Relaxed structures: C13H11Br2N2Sb

Hydrostatic pressure was applied to C13H11Br2N2Sb. The atoms and the lattice relaxed at each pressure.

C13H11Br2N2Sb (Cm), relaxed in BEEF-vdW (VASP):
{"group": "Cm", "cell": {"a": 7.996, "b": 16.69, "c": 5.994, "beta": 97.42}, "sites": [["Br", "4b", 0.0636, 0.3622, 0.812], ["C", "2a", 0.0356, 0.5, 0.3813], ["C", "4b", 0.0757, 0.0848, 0.1451], ["C", "4b", 0.0777, 0.1693, 0.1553], ["C", "4b", 0.1629, 0.0409, 0.9908], ["C", "4b", 0.4019, 0.3375, 0.4505], ["C", "4b", 0.4829, 0.4569, 0.2956], ["C", "4b", 0.4922, 0.2919, 0.3095], ["H", "2a", 0.4147, 0, 0.4467], ["H", "4b", 0.0481, 0.4465, 0.2811], ["H", "4b", 0.1462, 0.203, 0.0419], ["H", "4b", 0.2327, 0.074, 0.8778], ["H", "4b", 0.3317, 0.309, 0.5717], ["H", "4b", 0.4923, 0.2273, 0.3235], ["N", "4b", 0.396, 0.4172, 0.4424], ["Sb", "2a", 0.2268, 0.5, 0.6746]]}

C13H11Br2N2Sb (Cm), relaxed in HSE06 (our DFT code):
{"group": "Cm", "cell": {"a": 8.617, "b": 16.633, "c": 6.042, "beta": 92.2}, "sites": [["Br", "4b", 0.0702, 0.3641, 0.8075], ["C", "2a", 0.0578, 0.5, 0.3898], ["C", "4b", 0.075, 0.169, 0.1589], ["C", "4b", 0.0778, 0.0846, 0.152], ["C", "4b", 0.1782, 0.0407, 0.0141], ["C", "4b", 0.3829, 0.3388, 0.432], ["C", "4b", 0.4773, 0.457, 0.2903], ["C", "4b", 0.4782, 0.2928, 0.2999], ["H", "2a", 0.4441, 0, 0.4615], ["H", "4b", 0.072, 0.4464, 0.2894], ["H", "4b", 0.1489, 0.2033, 0.0528], ["H", "4b", 0.2576, 0.0738, 0.9132], ["H", "4b", 0.3046, 0.311, 0.5456], ["H", "4b", 0.4746, 0.228, 0.3109], ["N", "4b", 0.3818, 0.4181, 0.4257], ["Sb", "2a", 0.225, 0.5, 0.6607]]}

C13H11Br2N2Sb (Cm), at 2 GPa, relaxed in r2SCAN (our DFT code) (doubtful: two programs disagree under PBEsol):
{"group": "Cm", "cell": {"a": 7.447, "b": 16.413, "c": 5.322, "beta": 98.78}, "sites": [["Br", "4b", 0.4403, 0.1456, 0.164], ["C", "2a", 0.4883, 0, 0.6161], ["C", "4b", 0.0177, 0.0435, 0.7062], ["C", "4b", 0.1, 0.164, 0.5296], ["C", "4b", 0.3301, 0.4587, 0.0463], ["C", "4b", 0.4098, 0.3293, 0.8522], ["C", "4b", 0.4174, 0.4144, 0.8699], ["C", "4b", 0.4998, 0.2902, 0.68], ["H", "2a", 0.1146, 0.5, 0.5372], ["H", "4b", 0.1749, 0.1928, 0.3946], ["H", "4b", 0.2584, 0.4246, 0.1739], ["H", "4b", 0.3335, 0.2952, 0.9744], ["H", "4b", 0.4799, 0.0544, 0.7302], ["H", "4b", 0.4962, 0.2247, 0.6596], ["N", "4b", 0.1101, 0.0833, 0.5441], ["Sb", "2a", 0.2756, 0, 0.3]]}

C13H11Br2N2Sb (Cm), at 2 GPa, relaxed in PBEsol (our DFT code) (doubtful: two programs disagree under PBEsol):
{"group": "Cm", "cell": {"a": 7.408, "b": 16.328, "c": 5.275, "beta": 99.08}, "sites": [["Br", "4b", 0.0624, 0.3545, 0.8395], ["C", "2a", 0.0108, 0.5, 0.3825], ["C", "4b", 0.0824, 0.0863, 0.1277], ["C", "4b", 0.0899, 0.172, 0.1469], ["C", "4b", 0.1717, 0.0417, 0.9518], ["C", "4b", 0.3983, 0.3353, 0.4719], ["C", "4b", 0.481, 0.4563, 0.2916], ["C", "4b", 0.499, 0.2889, 0.3209], ["H", "2a", 0.383, 0, 0.4634], ["H", "4b", 0.0032, 0.2776, 0.3431], ["H", "4b", 0.0195, 0.4447, 0.2661], ["H", "4b", 0.1671, 0.2072, 0.0234], ["H", "4b", 0.2479, 0.0763, 0.8259], ["H", "4b", 0.3217, 0.3067, 0.6102], ["N", "4b", 0.3885, 0.4165, 0.4555], ["Sb", "2a", 0.2261, 0.5, 0.7017]]}

C13H11Br2N2Sb (Cm), at 2 GPa, relaxed in BEEF-vdW (VASP):
{"group": "Cm", "cell": {"a": 7.544, "b": 16.518, "c": 5.505, "beta": 98.83}, "sites": [["Br", "4b", 0.0575, 0.3562, 0.8291], ["C", "2a", 0.0139, 0.5, 0.3821], ["C", "4b", 0.0007, 0.2096, 0.3181], ["C", "4b", 0.0807, 0.0855, 0.1333], ["C", "4b", 0.0881, 0.1705, 0.1496], ["C", "4b", 0.1661, 0.0412, 0.961], ["C", "4b", 0.4035, 0.3361, 0.4669], ["C", "4b", 0.4834, 0.4566, 0.2949], ["H", "2a", 0.3883, 0, 0.4563], ["H", "4b", 0.004, 0.2747, 0.3368], ["H", "4b", 0.024, 0.4459, 0.2729], ["H", "4b", 0.1616, 0.2042, 0.0293], ["H", "4b", 0.2357, 0.0748, 0.836], ["H", "4b", 0.3311, 0.3073, 0.5985], ["N", "4b", 0.3937, 0.4166, 0.4542], ["Sb", "2a", 0.2228, 0.5, 0.6973]]}

C13H11Br2N2Sb (Cm), at 2 GPa, relaxed in HSE06 (our DFT code):
{"group": "Cm", "cell": {"a": 7.597, "b": 16.327, "c": 5.451, "beta": 98.58}, "sites": [["Br", "4b", 0.0608, 0.3564, 0.8247], ["C", "2a", 0.0227, 0.5, 0.3804], ["C", "4b", 0.0805, 0.0859, 0.1359], ["C", "4b", 0.0846, 0.1715, 0.1504], ["C", "4b", 0.171, 0.0414, 0.9686], ["C", "4b", 0.3981, 0.336, 0.4644], ["C", "4b", 0.4823, 0.4563, 0.2947], ["C", "4b", 0.4945, 0.2896, 0.3162], ["H", "2a", 0.3979, 0, 0.4551], ["H", "4b", 0.0323, 0.4454, 0.2691], ["H", "4b", 0.1583, 0.2062, 0.0305], ["H", "4b", 0.2453, 0.0755, 0.8482], ["H", "4b", 0.3237, 0.3073, 0.5958], ["H", "4b", 0.4959, 0.2237, 0.3344], ["N", "4b", 0.391, 0.4167, 0.4521], ["Sb", "2a", 0.2278, 0.5, 0.6909]]}

C13H11Br2N2Sb (Cm), at 4 GPa, relaxed in r2SCAN (our DFT code) (doubtful: two programs disagree under PBEsol):
{"group": "Cm", "cell": {"a": 7.188, "b": 16.3, "c": 5.136, "beta": 98.5}, "sites": [["Br", "4b", 0.0558, 0.3519, 0.8501], ["C", "2a", 0.497, 0, 0.3879], ["C", "4b", 0.0091, 0.2105, 0.3276], ["C", "4b", 0.0846, 0.086, 0.1207], ["C", "4b", 0.0989, 0.1712, 0.145], ["C", "4b", 0.1686, 0.0415, 0.9309], ["C", "4b", 0.4019, 0.3351, 0.4801], ["C", "4b", 0.48, 0.4563, 0.2899], ["H", "2a", 0.3663, 0, 0.4704], ["H", "4b", 0.0057, 0.4451, 0.2702], ["H", "4b", 0.0171, 0.2762, 0.3537], ["H", "4b", 0.1804, 0.205, 0.0202], ["H", "4b", 0.2375, 0.076, 0.7932], ["H", "4b", 0.3266, 0.306, 0.6224], ["N", "4b", 0.3861, 0.4161, 0.4597], ["Sb", "2a", 0.2174, 0.5, 0.7107]]}

C13H11Br2N2Sb (Cm), at 4 GPa, relaxed in PBEsol (our DFT code) (doubtful: two programs disagree under PBEsol):
{"group": "Cm", "cell": {"a": 7.13, "b": 16.229, "c": 5.07, "beta": 98.83}, "sites": [["Br", "4b", 0.4429, 0.1481, 0.1458], ["C", "2a", 0.0043, 0.5, 0.6145], ["C", "4b", 0.0212, 0.044, 0.7114], ["C", "4b", 0.0994, 0.1657, 0.5168], ["C", "4b", 0.3306, 0.4581, 0.0734], ["C", "4b", 0.4006, 0.3277, 0.8557], ["C", "4b", 0.4154, 0.4134, 0.8818], ["C", "4b", 0.4912, 0.2883, 0.6703], ["H", "2a", 0.1378, 0.5, 0.5317], ["H", "4b", 0.1767, 0.1948, 0.3707], ["H", "4b", 0.2579, 0.4231, 0.2115], ["H", "4b", 0.3173, 0.2931, 0.9822], ["H", "4b", 0.4826, 0.2216, 0.6425], ["H", "4b", 0.4946, 0.0557, 0.7349], ["N", "4b", 0.1152, 0.0842, 0.5389], ["Sb", "2a", 0.2819, 0, 0.2853]]}

C13H11Br2N2Sb (Cm), at 4 GPa, relaxed in BEEF-vdW (VASP):
{"group": "Cm", "cell": {"a": 7.309, "b": 16.404, "c": 5.252, "beta": 98.78}, "sites": [["Br", "4b", 0.4447, 0.1468, 0.1557], ["C", "2a", 0.0003, 0.5, 0.6143], ["C", "4b", 0.0188, 0.0437, 0.7089], ["C", "4b", 0.0965, 0.1648, 0.524], ["C", "4b", 0.333, 0.4586, 0.061], ["C", "4b", 0.4035, 0.329, 0.8534], ["C", "4b", 0.4165, 0.4142, 0.8759], ["C", "4b", 0.4923, 0.2897, 0.6752], ["H", "2a", 0.1288, 0.5, 0.5341], ["H", "4b", 0.1704, 0.1938, 0.3855], ["H", "4b", 0.2644, 0.4246, 0.1948], ["H", "4b", 0.3244, 0.2954, 0.976], ["H", "4b", 0.4854, 0.2244, 0.6515], ["H", "4b", 0.4908, 0.0546, 0.7285], ["N", "4b", 0.1109, 0.0839, 0.5419], ["Sb", "2a", 0.2824, 0, 0.2901]]}

C13H11Br2N2Sb (Cm), at 4 GPa, relaxed in HSE06 (our DFT code):
{"group": "Cm", "cell": {"a": 7.287, "b": 16.248, "c": 5.21, "beta": 98.65}, "sites": [["Br", "4b", 0.4423, 0.1467, 0.1579], ["C", "2a", 0.4947, 0, 0.6135], ["C", "4b", 0.019, 0.0438, 0.7088], ["C", "4b", 0.0998, 0.1646, 0.5251], ["C", "4b", 0.3301, 0.4585, 0.0574], ["C", "4b", 0.4059, 0.3284, 0.8534], ["C", "4b", 0.4167, 0.4139, 0.8746], ["C", "4b", 0.4962, 0.2892, 0.6765], ["H", "2a", 0.1235, 0.5, 0.5325], ["H", "4b", 0.1754, 0.1937, 0.3862], ["H", "4b", 0.2584, 0.424, 0.1891], ["H", "4b", 0.3268, 0.294, 0.9768], ["H", "4b", 0.486, 0.055, 0.7298], ["H", "4b", 0.4907, 0.2233, 0.6529], ["N", "4b", 0.1121, 0.0837, 0.5426], ["Sb", "2a", 0.2779, 0, 0.2947]]}

C13H11Br2N2Sb (Cm), at 8 GPa, relaxed in r2SCAN (our DFT code) (doubtful: two programs disagree under PBEsol):
{"group": "Cm", "cell": {"a": 6.913, "b": 16.049, "c": 4.932, "beta": 98.63}, "sites": [["Br", "4b", 0.448, 0.1506, 0.139], ["C", "2a", 0.0171, 0.5, 0.6122], ["C", "4b", 0.0242, 0.0444, 0.7146], ["C", "4b", 0.0973, 0.1671, 0.5099], ["C", "4b", 0.3317, 0.458, 0.0898], ["C", "4b", 0.3919, 0.3273, 0.856], ["C", "4b", 0.4134, 0.413, 0.8874], ["C", "4b", 0.4824, 0.2874, 0.6635], ["H", "2a", 0.1537, 0.5, 0.5301], ["H", "4b", 0.0066, 0.4443, 0.7336], ["H", "4b", 0.1727, 0.1969, 0.3596], ["H", "4b", 0.2648, 0.4228, 0.2367], ["H", "4b", 0.3037, 0.2938, 0.9822], ["H", "4b", 0.4702, 0.2211, 0.6319], ["N", "4b", 0.1201, 0.0852, 0.5373], ["Sb", "2a", 0.29, 0, 0.278]]}

C13H11Br2N2Sb (Cm), at 8 GPa, relaxed in PBEsol (our DFT code) (doubtful: two programs disagree under PBEsol):
{"group": "Cm", "cell": {"a": 6.827, "b": 15.976, "c": 4.872, "beta": 98.7}, "sites": [["Br", "4b", 0.4473, 0.1508, 0.1321], ["C", "2a", 0.0207, 0.5, 0.6136], ["C", "4b", 0.0269, 0.0446, 0.7178], ["C", "4b", 0.0979, 0.1679, 0.5054], ["C", "4b", 0.3318, 0.4576, 0.0977], ["C", "4b", 0.39, 0.3263, 0.8571], ["C", "4b", 0.4138, 0.4124, 0.8921], ["C", "4b", 0.4807, 0.2864, 0.66], ["H", "2a", 0.1613, 0.5, 0.5317], ["H", "4b", 0.0083, 0.4434, 0.7374], ["H", "4b", 0.1742, 0.1976, 0.3492], ["H", "4b", 0.2625, 0.4218, 0.2474], ["H", "4b", 0.2984, 0.2922, 0.9846], ["H", "4b", 0.4663, 0.2191, 0.6246], ["N", "4b", 0.1225, 0.0856, 0.5364], ["Sb", "2a", 0.2915, 0, 0.2741]]}
